Relaxed structures: WRe2SnTe8

Hydrostatic pressure was applied to WRe2SnTe8. The atoms and the lattice relaxed at each pressure.

WRe2SnTe8 (Pm), at 2 GPa, relaxed in PBE+D3(BJ) (VASP):
{"group": "Pm", "cell": {"a": 6.327, "b": 3.38, "c": 13.631, "beta": 95.33}, "sites": [["Re", "1a", 0.5789, 0, 0.501], ["Re", "1b", 0.9542, 0.5, 0.5163], ["Sn", "1a", 0.0496, 0, 0.0138], ["Te", "1a", 0.1763, 0, 0.4048], ["Te", "1a", 0.3034, 0, 0.8388], ["Te", "1a", 0.6656, 0, 0.1164], ["Te", "1a", 0.8577, 0, 0.6592], ["Te", "1b", 0.2323, 0.5, 0.1911], ["Te", "1b", 0.3564, 0.5, 0.6132], ["Te", "1b", 0.6771, 0.5, 0.3574], ["Te", "1b", 0.7363, 0.5, 0.878], ["W", "1b", 0.4121, 0.5, 0.0005]]}

WRe2SnTe8 (Pm), at 4 GPa, relaxed in PBE+D3(BJ) (VASP):
{"group": "Pm", "cell": {"a": 6.301, "b": 3.349, "c": 13.423, "beta": 95.8}, "sites": [["Re", "1a", 0.5773, 0, 0.5004], ["Re", "1b", 0.953, 0.5, 0.5171], ["Sn", "1a", 0.0519, 0, 0.0129], ["Te", "1a", 0.1729, 0, 0.4037], ["Te", "1a", 0.2984, 0, 0.8361], ["Te", "1a", 0.6717, 0, 0.1184], ["Te", "1a", 0.8568, 0, 0.6623], ["Te", "1b", 0.2342, 0.5, 0.1931], ["Te", "1b", 0.3569, 0.5, 0.6148], ["Te", "1b", 0.6749, 0.5, 0.3545], ["Te", "1b", 0.7364, 0.5, 0.8769], ["W", "1b", 0.4155, 0.5, 0.0004]]}

WRe2SnTe8 (Pm), at 6 GPa, relaxed in PBE+D3(BJ) (VASP):
{"group": "Pm", "cell": {"a": 6.268, "b": 3.324, "c": 13.277, "beta": 96.13}, "sites": [["Re", "1a", 0.576, 0, 0.4998], ["Re", "1b", 0.9519, 0.5, 0.5178], ["Sn", "1a", 0.0531, 0, 0.0122], ["Te", "1a", 0.1703, 0, 0.4027], ["Te", "1a", 0.2961, 0, 0.8345], ["Te", "1a", 0.6763, 0, 0.12], ["Te", "1a", 0.8559, 0, 0.6645], ["Te", "1b", 0.2354, 0.5, 0.1941], ["Te", "1b", 0.3572, 0.5, 0.6159], ["Te", "1b", 0.6734, 0.5, 0.3522], ["Te", "1b", 0.7369, 0.5, 0.8761], ["W", "1b", 0.4176, 0.5, 0.0007]]}

WRe2SnTe8 (Pm), at 8 GPa, relaxed in PBE+D3(BJ) (VASP):
{"group": "Pm", "cell": {"a": 6.235, "b": 3.304, "c": 13.161, "beta": 96.37}, "sites": [["Re", "1a", 0.5747, 0, 0.4994], ["Re", "1b", 0.9511, 0.5, 0.5183], ["Sn", "1a", 0.054, 0, 0.0117], ["Te", "1a", 0.1679, 0, 0.4018], ["Te", "1a", 0.2948, 0, 0.8332], ["Te", "1a", 0.6801, 0, 0.1214], ["Te", "1a", 0.8553, 0, 0.6662], ["Te", "1b", 0.2362, 0.5, 0.1948], ["Te", "1b", 0.3573, 0.5, 0.6169], ["Te", "1b", 0.6719, 0.5, 0.3505], ["Te", "1b", 0.7375, 0.5, 0.8755], ["W", "1b", 0.4193, 0.5, 0.0009]]}
